Relaxed structures: Pb6S2Se3Te

In Pb6S2Se3Te, every Pb atom was replaced by Ge or Sn. Each began in the structure of Pb6S2Se3Te, and the atoms and the lattice relaxed within its symmetry.

Pb6S2Se3Te (P2/m), relaxed in PBEsol:
{"group": "P2/m", "cell": {"a": 7.457, "b": 4.306, "c": 10.557, "beta": 90.1}, "sites": [["Pb", "1a", 0, 0, 0], ["Pb", "1e", 0.5, 0.5, 0], ["Pb", "2m", 0.3472, 0, 0.3264], ["Pb", "2n", 0.1806, 0.5, 0.6828], ["S", "2m", "1/3", 0, 0.8442], ["Se", "1h", 0.5, 0.5, 0.5], ["Se", "2n", 0.1667, 0.5, 0.167], ["Te", "1c", 0, 0, 0.5]]}

Pb6S2Se3Te (P2/m), relaxed in r2SCAN+rVV10:
{"group": "P2/m", "cell": {"a": 7.504, "b": 4.335, "c": 10.624, "beta": 90.1}, "sites": [["Pb", "1a", 0, 0, 0], ["Pb", "1e", 0.5, 0.5, 0], ["Pb", "2m", 0.3468, 0, 0.3267], ["Pb", "2n", 0.1801, 0.5, 0.6826], ["S", "2m", 0.3333, 0, 0.844], ["Se", "1h", 0.5, 0.5, 0.5], ["Se", "2n", 0.1668, 0.5, 0.1667], ["Te", "1c", 0, 0, 0.5]]}

Ge6S2Se3Te (P2/m), unstable to distortion according to a learned potential, relaxed in PBEsol:
{"group": "P2/m", "cell": {"a": 6.777, "b": 3.927, "c": 9.609, "beta": 90.04}, "sites": [["Ge", "1a", 0, 0, 0], ["Ge", "1e", 0.5, 0.5, 0], ["Ge", "2m", 0.3475, 0, 0.3258], ["Ge", "2n", 0.1804, 0.5, 0.6835], ["S", "2m", 0.3328, 0, 0.8455], ["Se", "1h", 0.5, 0.5, 0.5], ["Se", "2n", 0.1668, 0.5, 0.1663], ["Te", "1c", 0, 0, 0.5]]}

Ge6S2Se3Te (P2/m), unstable to distortion according to a learned potential, relaxed in r2SCAN+rVV10:
{"group": "P2/m", "cell": {"a": 6.819, "b": 3.951, "c": 9.665, "beta": 90.06}, "sites": [["Ge", "1a", 0, 0, 0], ["Ge", "1e", 0.5, 0.5, 0], ["Ge", "2m", 0.3464, 0, 0.3266], ["Ge", "2n", 0.179, 0.5, 0.6829], ["S", "2m", 0.3327, 0, 0.8452], ["Se", "1h", 0.5, 0.5, 0.5], ["Se", "2n", 0.1669, 0.5, 0.1661], ["Te", "1c", 0, 0, 0.5]]}

Sn6S2Se3Te (P2/m), relaxed in PBEsol:
{"group": "P2/m", "cell": {"a": 7.246, "b": 4.199, "c": 10.284, "beta": 90.35}, "sites": [["S", "2m", 0.3334, 0, 0.8459], ["Se", "1h", 0.5, 0.5, 0.5], ["Se", "2n", 0.1667, 0.5, 0.1668], ["Sn", "1a", 0, 0, 0], ["Sn", "1e", 0.5, 0.5, 0], ["Sn", "2m", 0.3478, 0, 0.3261], ["Sn", "2n", 0.1813, 0.5, 0.6837], ["Te", "1c", 0, 0, 0.5]]}

Sn6S2Se3Te (P2/m), relaxed in r2SCAN+rVV10:
{"group": "P2/m", "cell": {"a": 7.292, "b": 4.227, "c": 10.348, "beta": 90.33}, "sites": [["S", "2m", 0.333, 0, 0.8458], ["Se", "1h", 0.5, 0.5, 0.5], ["Se", "2n", 0.1667, 0.5, 0.1668], ["Sn", "1a", 0, 0, 0], ["Sn", "1e", 0.5, 0.5, 0], ["Sn", "2m", 0.347, 0, 0.3267], ["Sn", "2n", 0.1803, 0.5, 0.6835], ["Te", "1c", 0, 0, 0.5]]}

Sn6S2Se3Te (P2/m), held on the lattice of Pb6S2Se3Te, relaxed in r2SCAN:
{"group": "P2/m", "cell": {"a": 7.552, "b": 4.361, "c": 10.688, "beta": 90.09}, "sites": [["S", "2m", 0.3322, 0, 0.8443], ["Se", "1h", 0.5, 0.5, 0.5], ["Se", "2n", 0.1667, 0.5, 0.1666], ["Sn", "1a", 0, 0, 0], ["Sn", "1e", 0.5, 0.5, 0], ["Sn", "2m", 0.3452, 0, 0.3281], ["Sn", "2n", 0.1782, 0.5, 0.6836], ["Te", "1c", 0, 0, 0.5]]}

Sn6S2Se3Te (P2/m), held on the lattice of Pb6S2Se3Te, relaxed in PBEsol:
{"group": "P2/m", "cell": {"a": 7.457, "b": 4.306, "c": 10.557, "beta": 90.11}, "sites": [["S", "2m", 0.3335, 0, 0.8444], ["Se", "1h", 0.5, 0.5, 0.5], ["Se", "2n", 0.1668, 0.5, 0.1663], ["Sn", "1a", 0, 0, 0], ["Sn", "1e", 0.5, 0.5, 0], ["Sn", "2m", 0.3465, 0, 0.3267], ["Sn", "2n", 0.18, 0.5, 0.6834], ["Te", "1c", 0, 0, 0.5]]}

Sn6S2Se3Te (P2/m), held on the lattice of Pb6S2Se3Te, relaxed in r2SCAN+rVV10:
{"group": "P2/m", "cell": {"a": 7.505, "b": 4.336, "c": 10.624, "beta": 90.11}, "sites": [["S", "2m", 0.3323, 0, 0.8447], ["Se", "1h", 0.5, 0.5, 0.5], ["Se", "2n", 0.1667, 0.5, 0.1667], ["Sn", "1a", 0, 0, 0], ["Sn", "1e", 0.5, 0.5, 0], ["Sn", "2m", 0.3456, 0, 0.3278], ["Sn", "2n", 0.1787, 0.5, 0.6836], ["Te", "1c", 0, 0, 0.5]]}
